Relaxed structures from a DFT study of P on Y's site in Y2O3 (Ia-3)

They can include metastable forms and reference structures, such as a clean host or a free molecule. Learned potentials proposed many of the starting structures, and made any amorphous part.

A periodic cell (O96PY63, charge +1, atomic moments summing to 0.7 μB), relaxed in r2SCAN:
160
Lattice="-10.6087 -10.6087 0 -10.6087 0 -10.6087 0 -10.6087 -10.6087" pbc="T T T"
O -11.999 -11.988 -20.144
O -14.861 -14.406 -19.835
O -17.303 -16.914 -19.728
Y -13.634 -15.939 -18.569
Y -12.895 -10.617 -18.544
P -8.084 -10.817 -18.311
Y -15.918 -13.263 -18.211
Y -10.622 -7.909 -18.244
O -9.052 -9.857 -17.507
O -17.302 -14.869 -17.39
O -14.523 -11.654 -17.401
O -14.865 -17.392 -17.299
O -11.648 -12.118 -17.259
O -16.876 -19.59 -17.17
O -19.734 -17.371 -16.969
O -14.428 -14.54 -16.95
O -12.003 -9.235 -16.952
Y -15.876 -21.099 -15.928
Y -13.276 -18.215 -15.933
Y -15.916 -15.923 -15.919
Y -18.562 -13.601 -15.894
Y -13.284 -12.942 -15.897
Y -15.914 -10.608 -15.906
Y -7.885 -8.277 -15.881
Y -10.603 -5.303 -15.894
Y -10.656 -10.66 -15.82
O -14.429 -19.84 -14.874
O -12.108 -14.549 -14.853
O -9.104 -11.998 -14.851
O -14.404 -9.23 -14.892
O -17.413 -17.294 -14.839
O -9.559 -9.127 -14.577
O -11.675 -17.423 -14.531
O -16.956 -14.428 -14.526
O -14.869 -12.104 -14.537
O -11.65 -6.799 -14.535
O -14.545 -16.967 -14.412
O -19.845 -14.871 -14.402
O -9.235 -14.867 -14.435
O -11.983 -11.673 -14.396
O -6.673 -9.58 -14.395
Y -15.909 -18.555 -13.575
Y -10.618 -13.286 -13.571
Y -3.004 -10.614 -13.254
Y -12.916 -5.303 -13.252
Y -18.223 -15.909 -13.249
Y -12.929 -15.927 -13.249
Y -13.616 -10.603 -13.239
Y -8.294 -10.612 -13.234
Y -10.604 -18.55 -12.921
Y -15.898 -13.257 -12.915
Y -5.308 -13.247 -12.911
Y -10.606 -7.958 -12.916
O -11.979 -20.193 -12.075
O -9.241 -16.931 -12.136
O -14.537 -14.884 -12.09
O -17.292 -11.669 -12.139
O -6.676 -11.64 -12.083
O -11.97 -9.569 -12.107
O -9.227 -6.348 -12.09
O -11.658 -14.429 -11.979
O -9.563 -12.108 -11.978
O -14.843 -9.11 -12.009
O -4.247 -9.11 -11.976
O -6.348 -6.803 -11.967
O -11.649 -3.808 -11.972
O -20.171 -12.087 -11.889
O -6.795 -14.517 -11.66
O -14.393 -11.999 -11.672
O -9.111 -9.227 -11.653
O -12.101 -17.301 -11.644
O -17.408 -14.551 -11.645
O -3.795 -11.976 -11.638
O -12.088 -6.684 -11.649
Y -10.624 -21.154 -10.642
Y -7.928 -18.198 -10.626
Y -10.603 -15.907 -10.608
Y -5.302 -15.907 -10.605
Y -13.258 -13.6 -10.609
Y -18.478 -12.947 -10.612
Y -7.954 -12.916 -10.592
Y -15.938 -10.605 -10.579
Y -10.613 -10.612 -10.597
Y -5.302 -10.608 -10.588
Y -13.272 -8.306 -10.605
Y -2.657 -8.296 -10.594
Y -7.958 -7.613 -10.594
Y -10.607 -5.306 -10.608
Y -5.294 -5.315 -10.603
Y -13.254 -2.989 -10.602
O -17.28 -9.103 -9.773
O -9.112 -14.533 -9.553
O -12.102 -11.992 -9.551
O -6.791 -9.225 -9.556
O -14.431 -6.687 -9.579
O -3.809 -6.692 -9.557
O -9.134 -3.869 -9.529
O -16.829 -12.265 -9.386
O -9.578 -17.4 -9.233
O -14.84 -14.451 -9.219
O -6.345 -12.097 -9.217
O -11.648 -9.124 -9.221
O -1.028 -9.118 -9.213
O -9.56 -6.779 -9.219
O -11.975 -14.872 -9.109
O -9.232 -11.652 -9.102
O -14.516 -9.577 -9.109
O -3.906 -9.572 -9.096
O -6.677 -6.335 -9.091
O -11.993 -4.272 -9.099
O -9.013 -0.967 -8.729
Y -10.612 -13.262 -8.285
Y -15.967 -8.006 -8.327
Y -5.302 -7.96 -8.286
Y -10.658 -2.733 -8.244
Y -8.299 -15.914 -7.956
Y -12.93 -10.608 -7.956
Y -2.985 -5.304 -7.955
Y -7.614 -10.608 -7.944
Y -8.3 -5.303 -7.948
Y -5.297 -2.655 -7.719
Y -10.611 -7.965 -7.609
O -14.626 -11.654 -6.798
O -9.235 -9.57 -6.785
O -11.99 -6.354 -6.8
O -1.359 -6.363 -6.813
O -6.702 -4.154 -6.797
O -9.566 -14.436 -6.664
O -11.684 -12.109 -6.666
O -6.347 -9.116 -6.676
O -4.253 -6.79 -6.678
O -9.601 -3.851 -6.656
O -7.351 -1.176 -6.712
O -3.809 -3.92 -6.363
O -6.801 -11.986 -6.335
O -12.113 -9.238 -6.339
O -9.112 -6.683 -6.345
Y -13.286 -12.919 -5.296
Y -10.615 -10.61 -5.292
Y -7.954 -8.3 -5.297
Y -2.647 -7.614 -5.298
Y -10.633 -5.343 -5.288
Y -5.3 -5.281 -5.314
Y -8.039 -3.035 -5.281
O -6.79 -6.66 -4.282
O -1.489 -3.92 -4.253
O -9.122 -11.986 -4.221
O -9.569 -9.112 -3.921
O -6.365 -3.765 -3.949
O -4.295 -1.461 -3.934
O -11.998 -11.654 -3.791
O -6.679 -9.551 -3.802
O -3.918 -6.33 -3.828
Y -10.609 -13.252 -2.968
Y -5.293 -7.946 -2.995
Y -7.599 -5.296 -2.653
Y -8.289 -10.597 -2.635
O -3.915 -4.239 -1.492
O -6.333 -6.754 -1.411
O -9.135 -9.211 -1.041

A periodic cell (O48PY31, charge +2), relaxed in HSE06:
80
Lattice="0 0 -10.6087 0 10.6087 0 10.6087 0 0" pbc="T T T"
Y 7.924 2.315 -10.606
Y 5.315 5.277 -10.598
Y 7.966 7.607 -10.603
Y 5.353 10.471 -10.597
O 6.786 3.91 -9.553
O 9.214 9.239 -9.55
O 1.493 6.74 -9.536
O 4.482 8.822 -9.513
O 9.548 1.492 -9.231
O 1.02 3.861 -9.245
O 6.401 6.742 -9.218
O 6.619 1.036 -9.112
O 3.902 4.134 -9.1
O 9.256 6.367 -9.108
O 3.386 0.919 -8.911
O 1.614 9.736 -8.866
Y 10.594 7.914 -8.267
Y 5.32 2.642 -8.179
Y 8.303 0 -7.959
Y 2.314 5.304 -7.959
Y 7.623 5.304 -7.959
P 2.571 10.607 -7.959
Y 10.594 2.695 -7.651
Y 5.323 7.967 -7.738
O 1.616 0.874 -7.054
O 3.378 9.68 -7.004
O 9.256 4.242 -6.81
O 3.903 6.475 -6.82
O 6.619 9.575 -6.805
O 6.401 3.866 -6.699
O 1.021 6.75 -6.674
O 9.549 9.117 -6.686
O 9.213 1.371 -6.368
O 4.483 1.783 -6.404
O 1.493 3.869 -6.381
O 6.786 6.698 -6.365
Y 5.354 0.136 -5.317
Y 2.739 2.355 -5.275
Y 7.967 3.003 -5.314
Y 5.314 5.331 -5.321
Y 10.593 5.278 -5.298
Y 2.568 7.567 -5.294
Y 7.924 8.293 -5.313
Y 10.59 10.557 -5.265
O 6.827 1.378 -4.267
O 9.123 6.688 -4.257
O 1.526 9.219 -4.275
O 3.813 3.957 -4.231
O 1.047 1.478 -3.985
O 4.238 6.837 -3.962
O 9.556 3.808 -3.927
O 6.342 9.141 -3.935
O 3.936 1.036 -3.782
O 6.681 4.267 -3.834
O 1.388 6.355 -3.838
O 9.254 9.57 -3.819
Y 5.312 2.658 -2.985
Y 10.601 7.952 -2.976
Y 2.319 0 -2.655
Y 7.61 0 -2.654
Y 3.005 5.306 -2.656
Y 8.29 5.305 -2.655
Y 10.6 2.657 -2.332
Y 5.31 7.952 -2.324
O 9.254 1.038 -1.49
O 1.388 4.255 -1.474
O 6.681 6.344 -1.475
O 3.936 9.575 -1.525
O 6.34 1.468 -1.373
O 9.555 6.802 -1.382
O 4.236 3.774 -1.349
O 1.046 9.132 -1.324
O 9.122 3.922 -1.052
O 3.813 6.652 -1.078
O 1.528 1.391 -1.034
O 6.826 9.231 -1.041
Y 10.591 0.053 -0.043
Y 2.566 3.045 -0.017
Y 10.593 5.332 -0.011
Y 2.738 8.254 -0.035

A periodic cell (O48PY31, charge +1, net moment 1 μB), relaxed in HSE06:
80
Lattice="0 0 -10.6087 0 10.6087 0 10.6087 0 0" pbc="T T T"
Y 5.281 0.005 -10.57
Y 7.939 2.311 -10.605
O 3.973 1.537 -9.798
O 6.79 3.918 -9.585
O 1.473 6.743 -9.528
O 9.226 9.225 -9.538
O 4.399 8.951 -9.39
O 9.589 1.484 -9.224
O 1.036 3.842 -9.233
O 6.394 6.777 -9.228
O 6.731 1.028 -9.108
O 3.918 4.319 -9.114
O 9.233 6.338 -9.109
O 1.601 9.635 -8.712
Y 5.257 2.603 -8.329
Y 10.554 7.868 -8.243
Y 2.309 5.307 -7.965
Y 7.592 5.277 -7.973
Y 8.321 10.604 -7.955
Y 5.315 7.945 -7.726
P 2.526 10.392 -7.687
Y 10.584 2.703 -7.646
O 1.557 0.74 -6.888
O 9.242 4.241 -6.822
O 3.899 6.455 -6.793
O 6.609 9.561 -6.809
O 6.367 3.843 -6.694
O 1.004 6.73 -6.653
O 9.529 9.091 -6.65
O 3.258 9.428 -6.696
O 4.349 1.632 -6.563
O 9.208 1.37 -6.353
O 1.484 3.838 -6.375
O 6.792 6.685 -6.371
Y 5.359 0.134 -5.327
Y 2.736 2.331 -5.274
Y 7.947 3.009 -5.328
Y 5.311 5.322 -5.33
Y 10.588 5.264 -5.281
Y 2.563 7.562 -5.275
Y 7.905 8.277 -5.295
Y 10.552 10.549 -5.212
O 6.809 1.385 -4.296
O 3.817 3.945 -4.264
O 9.116 6.676 -4.25
O 1.489 9.208 -4.213
O 1.048 1.477 -3.978
O 4.236 6.832 -3.951
O 6.319 9.152 -3.95
O 9.542 3.8 -3.933
O 3.946 1.045 -3.795
O 6.683 4.268 -3.832
O 1.367 6.346 -3.826
O 9.225 9.542 -3.787
Y 5.321 2.675 -2.976
Y 10.597 7.939 -2.953
Y 3.012 5.314 -2.653
Y 2.326 0.005 -2.627
Y 8.29 5.298 -2.647
Y 7.594 10.607 -2.636
Y 0.011 2.671 -2.324
Y 5.315 7.976 -2.316
O 9.254 1.03 -1.487
O 1.374 4.288 -1.524
O 6.693 6.359 -1.491
O 3.929 9.556 -1.521
O 6.399 1.505 -1.412
O 4.275 3.86 -1.409
O 9.561 6.789 -1.372
O 1.052 9.128 -1.285
O 1.475 1.399 -1.063
O 9.132 3.918 -1.052
O 3.816 6.688 -1.063
O 6.84 9.225 -1.069
Y 10.58 0.065 -0.054
Y 2.682 3.02 -0.018
Y 0.006 5.309 -0.014
Y 5.318 5.301 -0.005
Y 7.967 7.62 -0.014
Y 2.749 8.268 -0.001

A periodic cell (O48PY31), relaxed in HSE06:
80
Lattice="0 0 -10.6087 0 10.6087 0 10.6087 0 0" pbc="T T T"
Y 5.3 -0.001 -10.585
Y 7.942 2.303 -10.604
Y 2.735 8.277 -10.579
O 4.125 1.652 -9.973
O 6.796 3.921 -9.585
O 1.477 6.713 -9.534
O 9.2 9.223 -9.535
O 4.443 8.912 -9.434
O 9.584 1.481 -9.21
O 1.033 3.822 -9.225
O 6.396 6.775 -9.218
O 6.742 1.018 -9.102
O 3.913 4.335 -9.113
O 9.238 6.337 -9.118
O 1.533 9.559 -8.674
Y 5.261 2.604 -8.347
Y 10.572 7.893 -8.232
Y 2.298 5.295 -7.96
Y 7.601 5.288 -7.969
Y 8.315 10.595 -7.942
P 2.59 10.468 -7.77
Y 5.284 7.965 -7.712
Y 0 2.658 -7.625
O 1.506 0.716 -6.824
O 9.254 4.228 -6.821
O 3.889 6.437 -6.799
O 6.602 9.564 -6.805
O 6.389 3.864 -6.706
O 1.002 6.727 -6.652
O 3.28 9.423 -6.664
O 9.512 9.078 -6.643
O 4.424 1.729 -6.502
O 1.483 3.838 -6.362
O 6.777 6.691 -6.366
O 9.188 1.362 -6.342
Y 5.308 0.117 -5.346
Y 2.723 2.307 -5.287
Y 7.939 3.002 -5.332
Y 5.296 5.311 -5.343
Y 10.589 5.261 -5.28
Y 2.57 7.602 -5.304
Y 7.895 8.277 -5.29
Y 10.58 10.547 -5.234
O 6.795 1.378 -4.304
O 3.8 3.946 -4.264
O 9.105 6.667 -4.247
O 1.478 9.205 -4.186
O 4.233 6.84 -3.962
O 1.035 1.472 -3.95
O 9.538 3.793 -3.926
O 6.309 9.151 -3.949
O 3.927 1.039 -3.782
O 6.675 4.266 -3.838
O 1.358 6.354 -3.833
O 9.221 9.528 -3.789
Y 5.314 2.67 -2.982
Y 10.594 7.938 -2.951
Y 7.602 0.001 -2.655
Y 3.005 5.33 -2.667
Y 2.315 0.001 -2.613
Y 8.284 5.289 -2.645
Y 0.005 2.657 -2.312
Y 5.302 7.981 -2.315
O 9.266 1.013 -1.468
O 1.37 4.286 -1.531
O 6.688 6.361 -1.493
O 3.921 9.557 -1.52
O 6.429 1.506 -1.433
O 4.278 3.895 -1.433
O 9.556 6.779 -1.37
O 1.042 9.125 -1.272
O 3.805 6.696 -1.063
O 6.848 9.222 -1.089
O 1.476 1.397 -1.039
O 9.129 3.912 -1.048
Y 10.598 0.053 -0.008
Y 2.693 3.037 -0.034
Y 0.004 5.304 -0.002
Y 5.315 5.311 -0.005
Y 7.965 7.618 -0.005

A periodic cell (O48PY31, charge +2), relaxed in DD-RSH-CAM:
80
Lattice="0 0 -10.6087 0 10.6087 0 10.6087 0 0" pbc="T T T"
Y 5.319 5.276 -10.598
Y 7.968 7.599 -10.607
Y 5.36 10.464 -10.601
O 6.782 3.907 -9.549
O 1.487 6.747 -9.533
O 4.494 8.815 -9.519
O 9.219 9.236 -9.546
O 9.541 1.49 -9.23
O 1.02 3.869 -9.244
O 6.406 6.736 -9.214
O 6.621 1.038 -9.118
O 3.895 4.13 -9.108
O 9.253 6.372 -9.112
O 3.38 0.908 -8.894
O 1.623 9.742 -8.859
Y 10.592 7.913 -8.266
Y 5.321 2.646 -8.179
Y 8.312 0.001 -7.958
Y 2.306 5.304 -7.959
Y 7.621 5.304 -7.959
P 2.567 10.607 -7.958
Y 10.592 2.696 -7.652
Y 5.32 7.961 -7.738
O 1.625 0.868 -7.061
O 3.372 9.692 -7.021
O 9.253 4.237 -6.806
O 3.895 6.476 -6.811
O 6.621 9.571 -6.8
O 6.405 3.873 -6.703
O 1.02 6.74 -6.674
O 9.541 9.119 -6.687
O 9.22 1.374 -6.371
O 4.494 1.791 -6.398
O 1.487 3.862 -6.385
O 6.782 6.702 -6.369
Y 5.363 0.145 -5.315
Y 2.746 2.354 -5.275
Y 7.968 3.01 -5.312
Y 5.32 5.334 -5.32
Y 10.589 5.275 -5.299
Y 2.558 7.556 -5.287
Y 7.92 8.293 -5.309
Y 10.587 10.554 -5.266
O 6.824 1.385 -4.263
O 9.13 6.69 -4.252
O 1.516 9.212 -4.269
O 3.82 3.955 -4.23
O 1.052 1.465 -3.984
O 4.232 6.827 -3.958
O 9.554 3.813 -3.924
O 6.346 9.149 -3.93
O 3.937 1.041 -3.788
O 6.684 4.264 -3.84
O 1.388 6.353 -3.843
O 9.253 9.568 -3.826
Y 5.312 2.661 -2.983
Y 10.599 7.952 -2.977
Y 2.322 0.001 -2.654
Y 7.61 0 -2.653
Y 3.01 5.305 -2.656
Y 8.291 5.305 -2.655
Y 10.598 2.657 -2.332
Y 5.312 7.948 -2.326
O 9.252 1.041 -1.484
O 1.387 4.258 -1.468
O 6.683 6.345 -1.469
O 3.936 9.568 -1.521
O 6.346 1.461 -1.378
O 4.232 3.785 -1.352
O 9.554 6.796 -1.385
O 1.052 9.145 -1.326
O 9.129 3.92 -1.058
O 3.82 6.655 -1.08
O 1.516 1.398 -1.039
O 6.823 9.225 -1.044
Y 10.587 0.055 -0.042
Y 7.92 2.316 0.001
Y 2.557 3.056 -0.025
Y 10.588 5.335 -0.01
Y 2.746 8.256 -0.035

A periodic cell (O48PY31, charge +1, net moment 1 μB), relaxed in DD-RSH-CAM:
80
Lattice="0 0 -10.6087 0 10.6087 0 10.6087 0 0" pbc="T T T"
Y 5.287 0.005 -10.572
Y 7.937 2.311 -10.607
O 4.014 1.563 -9.833
O 6.784 3.913 -9.579
O 1.469 6.747 -9.527
O 9.231 9.223 -9.531
O 4.403 8.945 -9.398
O 9.584 1.478 -9.22
O 1.04 3.85 -9.231
O 6.397 6.77 -9.225
O 6.738 1.027 -9.113
O 3.911 4.321 -9.12
O 9.232 6.338 -9.119
O 1.59 9.607 -8.685
Y 5.26 2.603 -8.336
Y 10.545 7.859 -8.241
Y 2.305 5.307 -7.966
Y 7.59 5.281 -7.973
Y 8.324 10.605 -7.954
Y 5.318 7.943 -7.732
P 2.478 10.351 -7.66
Y 10.576 2.712 -7.65
O 1.556 0.709 -6.868
O 9.243 4.242 -6.819
O 3.894 6.463 -6.787
O 6.604 9.558 -6.797
O 6.376 3.858 -6.701
O 1.006 6.724 -6.657
O 3.225 9.411 -6.7
O 4.362 1.647 -6.555
O 9.525 9.097 -6.65
O 9.217 1.375 -6.359
O 1.476 3.826 -6.381
O 6.782 6.693 -6.375
Y 5.364 0.147 -5.321
Y 2.743 2.333 -5.274
Y 7.947 3.017 -5.331
Y 5.309 5.322 -5.334
Y 10.589 5.266 -5.282
Y 2.557 7.558 -5.272
Y 7.904 8.279 -5.295
Y 10.546 10.553 -5.203
O 6.807 1.392 -4.297
O 3.821 3.944 -4.261
O 9.124 6.679 -4.244
O 1.479 9.207 -4.208
O 1.054 1.468 -3.971
O 4.233 6.828 -3.951
O 9.543 3.804 -3.932
O 6.321 9.161 -3.946
O 3.943 1.052 -3.797
O 6.686 4.268 -3.842
O 1.37 6.348 -3.833
O 9.222 9.541 -3.789
Y 5.325 2.68 -2.976
Y 10.598 7.941 -2.958
Y 3.018 5.318 -2.656
Y 2.325 0.006 -2.623
Y 7.59 -0.001 -2.638
Y 8.294 5.295 -2.646
Y 0.013 2.671 -2.321
Y 5.317 7.976 -2.314
O 9.252 1.029 -1.482
O 1.381 4.284 -1.521
O 6.698 6.362 -1.482
O 3.928 9.552 -1.518
O 6.409 1.499 -1.418
O 4.273 3.875 -1.418
O 9.561 6.784 -1.376
O 1.058 9.142 -1.286
O 1.468 1.401 -1.061
O 9.144 3.914 -1.055
O 3.822 6.693 -1.064
O 6.839 9.222 -1.077
Y 10.571 0.068 -0.059
Y 2.69 3.024 -0.023
Y 0.009 5.307 -0.015
Y 5.319 5.3 -0.006
Y 7.968 7.616 -0.015
Y 2.755 8.268 -0.006

A periodic cell (O48PY31), relaxed in DD-RSH-CAM:
80
Lattice="0 0 -10.6087 0 10.6087 0 10.6087 0 0" pbc="T T T"
Y 7.94 2.301 -10.604
Y 2.742 8.273 -10.586
Y 5.304 10.606 -10.585
O 4.158 1.674 -9.997
O 6.79 3.917 -9.579
O 1.474 6.717 -9.532
O 9.204 9.223 -9.531
O 4.455 8.893 -9.449
O 9.579 1.476 -9.206
O 1.034 3.832 -9.223
O 6.401 6.766 -9.214
O 6.746 1.019 -9.105
O 3.905 4.333 -9.117
O 9.236 6.338 -9.126
O 1.524 9.545 -8.646
Y 5.263 2.606 -8.352
Y 10.569 7.889 -8.23
Y 2.294 5.295 -7.961
Y 7.599 5.29 -7.969
Y 8.317 10.595 -7.942
P 2.549 10.445 -7.755
Y 5.29 7.96 -7.718
Y 10.603 2.665 -7.626
O 1.505 0.685 -6.814
O 9.254 4.226 -6.815
O 3.887 6.444 -6.794
O 6.596 9.562 -6.795
O 6.396 3.876 -6.71
O 1.002 6.718 -6.655
O 3.229 9.415 -6.69
O 9.502 9.082 -6.643
O 4.441 1.743 -6.491
O 1.478 3.827 -6.368
O 6.77 6.696 -6.366
O 9.195 1.366 -6.349
Y 5.324 0.135 -5.337
Y 2.731 2.307 -5.287
Y 7.938 3.009 -5.334
Y 5.293 5.309 -5.346
Y 10.591 5.262 -5.28
Y 2.563 7.602 -5.307
Y 7.895 8.28 -5.29
Y 10.58 10.546 -5.231
O 6.794 1.383 -4.301
O 3.804 3.942 -4.26
O 9.113 6.669 -4.24
O 1.469 9.201 -4.178
O 4.232 6.837 -3.962
O 1.041 1.464 -3.945
O 9.536 3.799 -3.925
O 6.315 9.159 -3.944
O 3.925 1.044 -3.787
O 6.677 4.264 -3.843
O 1.362 6.358 -3.842
O 9.221 9.526 -3.791
Y 5.315 2.673 -2.98
Y 10.595 7.939 -2.955
Y 7.602 -0.001 -2.654
Y 3.01 5.334 -2.671
Y 2.311 0.002 -2.611
Y 8.288 5.288 -2.644
Y 0.007 2.658 -2.311
Y 5.304 7.982 -2.312
O 9.264 1.016 -1.461
O 1.376 4.284 -1.527
O 6.691 6.362 -1.483
O 3.919 9.556 -1.516
O 6.438 1.5 -1.437
O 4.275 3.908 -1.439
O 9.554 6.774 -1.374
O 1.048 9.137 -1.271
O 9.137 3.908 -1.05
O 3.81 6.7 -1.067
O 6.847 9.22 -1.094
O 1.47 1.402 -1.04
Y 10.59 0.057 -0.012
Y 2.698 3.039 -0.037
Y 0.004 5.304 -0.003
Y 5.313 5.31 -0.002
Y 7.965 7.614 -0.005
